Cs5H4F (C2/m)

This crystal was built from Na5H4F (C2/m) by replacing Na by Li, then replacing Li by Cs.

Method
Structure relaxed by HSE06 in our DFT code. Relaxed separately: r2SCAN (our DFT code), the machine-learned potential PET-MAD-S 1.6 and the hybrid HISS (our DFT code).

Computing times, on virtual CPUs of a shared Intel Xeon server
Method | k-points | One run
HSE06 (our DFT code) | 4×4×4 | 4 min on 2 CPUs
r2SCAN (our DFT code) | 7×7×7 | 2.1 min on 6 CPUs
HISS (our DFT code) | 4×4×4 | 2.6 min on 4 CPUs
PET-MAD-S 1.6 | n/a | under 1 s on 1 CPU
One run is the wall time to compute the 10-atom cell from scratch, at fixed geometry with those k-points, plus any analysis of its bands, orbitals and charges, which differs between methods. Semilocal runs correct the energies, forces and stresses of HSE06 (our DFT code) and HISS (our DFT code) for a coarse k-mesh, and a single run's time leaves them out.

HISS is a doubly range-separated hybrid on PBE, with exact exchange only at middle range. The HSE06 k-mesh is coarse, which can put its gap about 0.05 eV off.

Structure
Monoclinic, C2/m (No. 12), with a = 14.830 Å, b = 4.464 Å, c = 10.957 Å, β = 119.6°
H 4i (0.1989, 0, 0.3032), 4i (0.3985, 0, 0.1007)
F 2c (0, 0, 1/2)
Cs 2a (0, 0, 0), 4i (0.1968, 0, 0.7929), 4i (0.4047, 0, 0.5948)

Properties
Band gap (eV): HSE06 gives 3.62, r2SCAN gives 3.01, HISS gives 3.99
Formation energy (eV/atom): HSE06 gives −0.685, r2SCAN gives −0.781, PET-MAD-S 1.6 gives −0.762
Volume per atom (Å³): HSE06 gives 31.55, r2SCAN gives 31.03, PET-MAD-S 1.6 gives 31.01, HISS gives 30.74
Bulk modulus (GPa): PET-MAD-S 1.6 gives 11
Highest TO phonon at Γ (cm⁻¹): HSE06 gives 653, r2SCAN gives 667, PET-MAD-S 1.6 gives 669

In HSE06 the gap is nearly direct. AK13 in the program VASP disagrees on the band gap, giving 5.85 eV.

Stability
At 0 K, HSE06 finds no imaginary vibration at the zone centre.